Relaxed structures: Zr4C2TeSe

In Zr4C2TeSe, every C atom was replaced by B or N. Each began in the structure of Zr4C2TeSe, and the atoms and the lattice relaxed within its symmetry.

Zr4C2TeSe (P-6m2), relaxed in AM05 (VASP):
{"group": "P-6m2", "cell": {"a": 3.47, "c": 12.862}, "sites": [["C", "2h", "1/3", "2/3", 0.2592], ["Se", "1b", 0, 0, 0.5], ["Te", "1e", "2/3", "1/3", 0], ["Zr", "2g", 0, 0, 0.1663], ["Zr", "2i", "2/3", "1/3", 0.3512]]}

Zr4C2TeSe (P-6m2), relaxed in TPSS (VASP):
{"group": "P-6m2", "cell": {"a": 3.51, "c": 12.975}, "sites": [["C", "2h", "1/3", "2/3", 0.2592], ["Se", "1b", 0, 0, 0.5], ["Te", "1e", "2/3", "1/3", 0], ["Zr", "2g", 0, 0, 0.1665], ["Zr", "2i", "2/3", "1/3", 0.3505]]}

Zr4C2TeSe (P-6m2), relaxed in HISS (our DFT code):
{"group": "P-6m2", "cell": {"a": 3.497, "c": 12.839}, "sites": [["C", "2h", "1/3", "2/3", 0.2593], ["Se", "1b", 0, 0, 0.5], ["Te", "1e", "2/3", "1/3", 0], ["Zr", "2g", 0, 0, 0.1661], ["Zr", "2i", "2/3", "1/3", 0.35]]}

Zr4B2TeSe (P-6m2), relaxed in PBEsol (our DFT code):
{"group": "P-6m2", "cell": {"a": 3.568, "c": 12.947}, "sites": [["B", "2h", "1/3", "2/3", 0.2585], ["Se", "1b", 0, 0, 0.5], ["Te", "1e", "2/3", "1/3", 0], ["Zr", "2g", 0, 0, 0.1611], ["Zr", "2i", "2/3", "1/3", 0.3563]]}

Zr4B2TeSe (P-6m2), relaxed in AM05 (VASP):
{"group": "P-6m2", "cell": {"a": 3.564, "c": 12.952}, "sites": [["B", "2h", "1/3", "2/3", 0.2585], ["Se", "1b", 0, 0, 0.5], ["Te", "1e", "2/3", "1/3", 0], ["Zr", "2g", 0, 0, 0.1611], ["Zr", "2i", "2/3", "1/3", 0.3563]]}

Zr4B2TeSe (P-6m2), relaxed in N12 (VASP):
{"group": "P-6m2", "cell": {"a": 3.54, "c": 12.94}, "sites": [["B", "2h", "1/3", "2/3", 0.2582], ["Se", "1b", 0, 0, 0.5], ["Te", "1e", "2/3", "1/3", 0], ["Zr", "2g", 0, 0, 0.1603], ["Zr", "2i", "2/3", "1/3", 0.3567]]}

Zr4B2TeSe (P-6m2), relaxed in TPSS (VASP):
{"group": "P-6m2", "cell": {"a": 3.599, "c": 13.079}, "sites": [["B", "2h", "1/3", "2/3", 0.2583], ["Se", "1b", 0, 0, 0.5], ["Te", "1e", "2/3", "1/3", 0], ["Zr", "2g", 0, 0, 0.1617], ["Zr", "2i", "2/3", "1/3", 0.3552]]}

Zr4B2TeSe (P-6m2), relaxed in HSE06 (our DFT code):
{"group": "P-6m2", "cell": {"a": 3.598, "c": 12.985}, "sites": [["B", "2h", "1/3", "2/3", 0.2581], ["Se", "1b", 0, 0, 0.5], ["Te", "1e", "2/3", "1/3", 0], ["Zr", "2g", 0, 0, 0.1612], ["Zr", "2i", "2/3", "1/3", 0.3554]]}

Zr4B2TeSe (P-6m2), relaxed in HISS (our DFT code):
{"group": "P-6m2", "cell": {"a": 3.599, "c": 12.953}, "sites": [["B", "2h", "1/3", "2/3", 0.258], ["Se", "1b", 0, 0, 0.5], ["Te", "1e", "2/3", "1/3", 0], ["Zr", "2g", 0, 0, 0.1611], ["Zr", "2i", "2/3", "1/3", 0.3551]]}

Zr4N2TeSe (P-6m2), relaxed in PBEsol (our DFT code):
{"group": "P-6m2", "cell": {"a": 3.457, "c": 12.614}, "sites": [["N", "2h", "1/3", "2/3", 0.2592], ["Se", "1b", 0, 0, 0.5], ["Te", "1e", "2/3", "1/3", 0], ["Zr", "2g", 0, 0, 0.1704], ["Zr", "2i", "2/3", "1/3", 0.3477]]}

Zr4N2TeSe (P-6m2), relaxed in AM05 (VASP):
{"group": "P-6m2", "cell": {"a": 3.452, "c": 12.623}, "sites": [["N", "2h", "1/3", "2/3", 0.2593], ["Se", "1b", 0, 0, 0.5], ["Te", "1e", "2/3", "1/3", 0], ["Zr", "2g", 0, 0, 0.1704], ["Zr", "2i", "2/3", "1/3", 0.3477]]}

Zr4N2TeSe (P-6m2), relaxed in N12 (VASP):
{"group": "P-6m2", "cell": {"a": 3.431, "c": 12.631}, "sites": [["N", "2h", "1/3", "2/3", 0.2592], ["Se", "1b", 0, 0, 0.5], ["Te", "1e", "2/3", "1/3", 0], ["Zr", "2g", 0, 0, 0.1692], ["Zr", "2i", "2/3", "1/3", 0.3482]]}

Zr4N2TeSe (P-6m2), relaxed in TPSS (VASP):
{"group": "P-6m2", "cell": {"a": 3.496, "c": 12.718}, "sites": [["N", "2h", "1/3", "2/3", 0.2593], ["Se", "1b", 0, 0, 0.5], ["Te", "1e", "2/3", "1/3", 0], ["Zr", "2g", 0, 0, 0.1704], ["Zr", "2i", "2/3", "1/3", 0.3469]]}

Zr4N2TeSe (P-6m2), relaxed in HSE06 (our DFT code):
{"group": "P-6m2", "cell": {"a": 3.484, "c": 12.6}, "sites": [["N", "2h", "1/3", "2/3", 0.2592], ["Se", "1b", 0, 0, 0.5], ["Te", "1e", "2/3", "1/3", 0], ["Zr", "2g", 0, 0, 0.1706], ["Zr", "2i", "2/3", "1/3", 0.3461]]}

Zr4N2TeSe (P-6m2), relaxed in HISS (our DFT code):
{"group": "P-6m2", "cell": {"a": 3.482, "c": 12.57}, "sites": [["N", "2h", "1/3", "2/3", 0.2593], ["Se", "1b", 0, 0, 0.5], ["Te", "1e", "2/3", "1/3", 0], ["Zr", "2g", 0, 0, 0.1704], ["Zr", "2i", "2/3", "1/3", 0.3459]]}

Zr4B2TeSe (P-6m2), held on the lattice of Zr4C2TeSe, relaxed in r2SCAN (our DFT code):
{"group": "P-6m2", "cell": {"a": 3.521, "c": 12.934}, "sites": [["B", "2h", "1/3", "2/3", 0.2584], ["Se", "1b", 0, 0, 0.5], ["Te", "1e", "2/3", "1/3", 0], ["Zr", "2g", 0, 0, 0.1608], ["Zr", "2i", "2/3", "1/3", 0.3561]]}

Zr4B2TeSe (P-6m2), held on the lattice of Zr4C2TeSe, relaxed in PBEsol (our DFT code):
{"group": "P-6m2", "cell": {"a": 3.473, "c": 12.858}, "sites": [["B", "2h", "1/3", "2/3", 0.2586], ["Se", "1b", 0, 0, 0.5], ["Te", "1e", "2/3", "1/3", 0], ["Zr", "2g", 0, 0, 0.1605], ["Zr", "2i", "2/3", "1/3", 0.3572]]}

Zr4B2TeSe (P-6m2), held on the lattice of Zr4C2TeSe, relaxed in AM05 (VASP):
{"group": "P-6m2", "cell": {"a": 3.47, "c": 12.861}, "sites": [["B", "2h", "1/3", "2/3", 0.2586], ["Se", "1b", 0, 0, 0.5], ["Te", "1e", "2/3", "1/3", 0], ["Zr", "2g", 0, 0, 0.1604], ["Zr", "2i", "2/3", "1/3", 0.3572]]}

Zr4B2TeSe (P-6m2), held on the lattice of Zr4C2TeSe, relaxed in N12 (VASP):
{"group": "P-6m2", "cell": {"a": 3.446, "c": 12.827}, "sites": [["B", "2h", "1/3", "2/3", 0.2584], ["Se", "1b", 0, 0, 0.5], ["Te", "1e", "2/3", "1/3", 0], ["Zr", "2g", 0, 0, 0.1595], ["Zr", "2i", "2/3", "1/3", 0.3577]]}

Zr4B2TeSe (P-6m2), held on the lattice of Zr4C2TeSe, relaxed in TPSS (VASP):
{"group": "P-6m2", "cell": {"a": 3.51, "c": 12.975}, "sites": [["B", "2h", "1/3", "2/3", 0.2584], ["Se", "1b", 0, 0, 0.5], ["Te", "1e", "2/3", "1/3", 0], ["Zr", "2g", 0, 0, 0.161], ["Zr", "2i", "2/3", "1/3", 0.3561]]}

Zr4B2TeSe (P-6m2), held on the lattice of Zr4C2TeSe, relaxed in HSE06 (our DFT code):
{"group": "P-6m2", "cell": {"a": 3.498, "c": 12.871}, "sites": [["B", "2h", "1/3", "2/3", 0.2583], ["Se", "1b", 0, 0, 0.5], ["Te", "1e", "2/3", "1/3", 0], ["Zr", "2g", 0, 0, 0.1606], ["Zr", "2i", "2/3", "1/3", 0.3564]]}

Zr4B2TeSe (P-6m2), held on the lattice of Zr4C2TeSe, relaxed in HISS (our DFT code):
{"group": "P-6m2", "cell": {"a": 3.496, "c": 12.843}, "sites": [["B", "2h", "1/3", "2/3", 0.2581], ["Se", "1b", 0, 0, 0.5], ["Te", "1e", "2/3", "1/3", 0], ["Zr", "2g", 0, 0, 0.1606], ["Zr", "2i", "2/3", "1/3", 0.3561]]}
